Relaxed structures: ZnSiO3

A uniaxial stress strained ZnSiO3 along [100]. Positive strain is tensile. The atoms and the rest of the lattice relaxed, so that the only stress is the imposed one.

ZnSiO3 (Ibam), -0.75% uniaxial strain along [100], relaxed in PBEsol:
{"group": "Ibam", "cell": {"a": 9.284, "b": 10.974, "c": 5.49}, "sites": [["O", "8f", 0.2465, 0.5, 0.25], ["O", "8j", 0.1046, 0.1608, 0], ["O", "8j", 0.105, 0.3348, 0.5], ["Si", "8j", 0.2485, 0.4197, 0.5], ["Zn", "8g", 0, 0.2481, 0.25]]}

ZnSiO3 (Ibam), +0.75% uniaxial strain along [100], relaxed in PBEsol:
{"group": "Ibam", "cell": {"a": 9.424, "b": 10.847, "c": 5.486}, "sites": [["O", "8f", 0.2466, 0.5, 0.25], ["O", "8j", 0.1062, 0.1623, 0], ["O", "8j", 0.1066, 0.3333, 0.5], ["Si", "8j", 0.2485, 0.4186, 0.5], ["Zn", "8g", 0, 0.2481, 0.25]]}

ZnSiO3 (Ibam), +1.5% uniaxial strain along [100], relaxed in PBEsol:
{"group": "Ibam", "cell": {"a": 9.494, "b": 10.781, "c": 5.485}, "sites": [["O", "8f", 0.2468, 0.5, 0.25], ["O", "8j", 0.107, 0.1632, 0.5], ["O", "8j", 0.1074, 0.3326, 0], ["Si", "8j", 0.2486, 0.4181, 0], ["Zn", "8g", 0, 0.2481, 0.25]]}

ZnSiO3 (Ibam), +1.5% uniaxial strain along [100], other dimensions held, relaxed in PBEsol:
{"group": "Ibam", "cell": {"a": 9.494, "b": 10.911, "c": 5.488}, "sites": [["O", "8f", 0.2475, 0.5, 0.25], ["O", "8j", 0.1072, 0.1633, 0.5], ["O", "8j", 0.1073, 0.3336, 0], ["Si", "8j", 0.2488, 0.4183, 0], ["Zn", "8g", 0, 0.2485, 0.25]]}
